Relaxed structures: SrRu2GeP

One point defect at a time was put into SrRu2GeP: Ge interstitial; O interstitial. The perfect cell has 25 atoms. Its lattice was held, and the atoms relaxed.

SrRu2GeP (I4mm), relaxed in r2SCAN+rVV10:
{"group": "I4mm", "cell": {"a": 4.158, "c": 10.488}, "sites": [["Ge", "2a", 0, 0, 0.3617], ["P", "2a", 0, 0, 0.6456], ["Ru", "4b", 0, 0.5, 0.2416], ["Sr", "2a", 0, 0, 0.9995]]}

A neutral Ge interstitial in SrRu2GeP (I4mm), 25-atom cell, relaxed in r2SCAN:
26
Lattice="-6.2509 -2.0836 5.3153 2.0836 -6.2509 5.3153 6.2509 2.0836 5.3153" pbc="T T T"
Ru 2.084 0 2.179
Ru 0.013 -2.091 2.473
Ge 0.11 0.016 3.683
Ge -4.167 -2.084 5.195
Sr -1.413 -2.038 5.309
Sr 2.125 -1.974 5.331
P -4.164 -4.327 6.765
P 4.164 -4.008 6.765
P 0 -4.167 6.916
P 0.072 -0.008 6.962
P 4.096 0.008 6.962
Ru -2.106 -4.165 7.802
Ru 2.106 -4.17 7.802
Ru 4.147 -2.068 7.911
Ru -0.02 -6.239 7.967
Ru 0.02 -2.095 7.967
Ru 2.084 0 8.184
Ge -2.194 -2.1 8.998
Ge 6.251 -2.084 9.066
Ge -2.106 -6.082 9.22
Ge 2.106 -2.253 9.22
Sr 4.126 -4.277 10.646
Sr 0 -4.167 10.616
Sr 7.664 -4.213 10.625
Ru -0.013 -6.243 13.104
Ru 2.104 -4.183 13.226

A neutral Ge interstitial in SrRu2GeP (I4mm), 25-atom cell, relaxed in PBEsol:
26
Lattice="-6.2193 -2.0731 5.1726 2.0731 -6.2193 5.1726 6.2193 2.0731 5.1726" pbc="T T T"
Ru 2.073 0 2.195
Ru 0.01 -2.076 2.417
Ge 0.09 0.024 3.662
Ge -4.146 -2.073 5.066
Sr -1.446 -2.037 5.16
Sr 2.09 -1.985 5.176
P -4.144 -4.286 6.57
P 4.144 -4.006 6.57
P 0 -4.146 6.683
P 0.062 -0.004 6.71
P 4.084 0.004 6.71
Ru 2.092 -4.155 7.596
Ru -2.092 -4.138 7.596
Ru -0.019 -6.211 7.736
Ru 0.019 -2.082 7.736
Ru 4.13 -2.053 7.686
Ru 2.073 0 7.904
Ge -2.163 -2.097 8.835
Ge 6.219 -2.073 8.871
Ge -2.095 -6.058 8.997
Ge 2.095 -2.234 8.997
Sr 4.129 -4.235 10.349
Sr 7.665 -4.182 10.333
Sr 0 -4.146 10.327
Ru -0.01 -6.217 12.762
Ru 2.089 -4.166 12.858

A neutral Ge interstitial in SrRu2GeP (I4mm), 25-atom cell, relaxed in r2SCAN+rVV10:
26
Lattice="-6.2371 -2.0791 5.244 2.0791 -6.2371 5.244 6.2371 2.0791 5.244" pbc="T T T"
Ru 2.079 0 2.18
Ru 0.013 -2.084 2.443
Ge 0.101 0.02 3.665
Ge -4.158 -2.079 5.13
Sr -1.429 -2.04 5.235
Sr 2.106 -1.979 5.252
P -4.153 -4.31 6.666
P 4.153 -4.006 6.666
P 0 -4.158 6.807
P 0.067 -0.005 6.84
P 4.091 0.005 6.84
Ru -2.1 -4.154 7.702
Ru 2.1 -4.162 7.702
Ru 4.139 -2.062 7.8
Ru -0.021 -6.228 7.856
Ru 0.021 -2.088 7.856
Ru 2.079 0 8.052
Ge -2.18 -2.099 8.909
Ge 6.237 -2.079 8.96
Ge -2.102 -6.073 9.109
Ge 2.102 -2.243 9.109
Sr 4.131 -4.258 10.496
Sr 0 -4.158 10.471
Sr 7.666 -4.197 10.479
Ru -0.013 -6.232 12.932
Ru 2.098 -4.175 13.044

A neutral O interstitial in SrRu2GeP (I4mm), 25-atom cell, relaxed in r2SCAN:
26
Lattice="-6.2509 -2.0836 5.3153 2.0836 -6.2509 5.3153 6.2509 2.0836 5.3153" pbc="T T T"
Ru 0.039 -2.058 2.458
Ru 2.128 -0.027 2.542
Ge 0.08 -0.057 3.852
Sr 2.057 -6.19 5.294
Sr -1.969 -2.199 5.294
Sr 2.04 -2.182 5.294
O 0.043 -4.192 5.436
P -4.084 -4.166 6.826
P 4.172 -4.223 6.826
P 0.072 -0.067 6.827
P 4.183 0.012 6.826
P 0.044 -4.194 7.114
Ru 4.158 -2.116 7.774
Ru 2.128 -0.027 7.857
Ru 0.048 -6.304 7.968
Ru -2.066 -4.199 7.968
Ru 2.154 -4.19 7.968
Ru 0.04 -2.085 7.968
Ge 6.295 -2.111 8.789
Ge -2.07 -6.314 9.167
Ge -2.076 -2.08 9.167
Ge 2.158 -2.075 9.167
Sr 0.044 -4.194 10.6
Sr 4.299 -4.123 10.61
Ru 0.049 -6.331 13.089
Ru 2.181 -4.189 13.089

A neutral O interstitial in SrRu2GeP (I4mm), 25-atom cell, relaxed in PBEsol:
26
Lattice="-6.2193 -2.0731 5.1726 2.0731 -6.2193 5.1726 6.2193 2.0731 5.1726" pbc="T T T"
Ru 0.038 -2.032 2.369
Ru 2.117 -0.027 2.471
Ge 0.088 -0.061 3.813
Sr 2.027 -6.144 5.147
Sr -1.94 -2.202 5.147
Sr 2.015 -2.19 5.147
O 0.045 -4.174 5.283
P 4.146 -4.208 6.589
P -4.059 -4.138 6.589
P 0.079 -0.07 6.589
P 4.154 0.016 6.589
P 0.044 -4.173 6.956
Ru 4.122 -2.105 7.542
Ru 2.117 -0.027 7.643
Ru 0.048 -6.282 7.776
Ru -2.066 -4.177 7.775
Ru 2.153 -4.169 7.776
Ru 0.039 -2.064 7.775
Ge 6.263 -2.1 8.527
Ge -2.063 -6.291 8.985
Ge -2.074 -2.066 8.985
Ge 2.15 -2.055 8.986
Sr 0.043 -4.173 10.311
Sr 4.292 -4.083 10.319
Ru 0.049 -6.314 12.714
Ru 2.184 -4.168 12.714

A neutral O interstitial in SrRu2GeP (I4mm), 25-atom cell, relaxed in r2SCAN+rVV10:
26
Lattice="-6.2371 -2.0791 5.244 2.0791 -6.2371 5.244 6.2371 2.0791 5.244" pbc="T T T"
Ru 0.038 -2.047 2.417
Ru 2.123 -0.027 2.508
Ge 0.084 -0.058 3.828
Sr 2.042 -6.169 5.22
Sr -1.954 -2.201 5.22
Sr 2.028 -2.187 5.22
O 0.043 -4.186 5.358
P -4.074 -4.153 6.709
P 4.161 -4.217 6.709
P 0.075 -0.068 6.709
P 4.17 0.014 6.709
P 0.044 -4.185 7.032
Ru 4.143 -2.112 7.661
Ru 2.123 -0.027 7.752
Ru 0.048 -6.294 7.871
Ru -2.065 -4.189 7.871
Ru 2.153 -4.181 7.871
Ru 0.039 -2.076 7.871
Ge 6.281 -2.106 8.661
Ge -2.067 -6.304 9.072
Ge -2.075 -2.075 9.072
Ge 2.154 -2.066 9.072
Sr 0.044 -4.185 10.456
Sr 4.297 -4.104 10.464
Ru 0.049 -6.323 12.905
Ru 2.182 -4.179 12.905
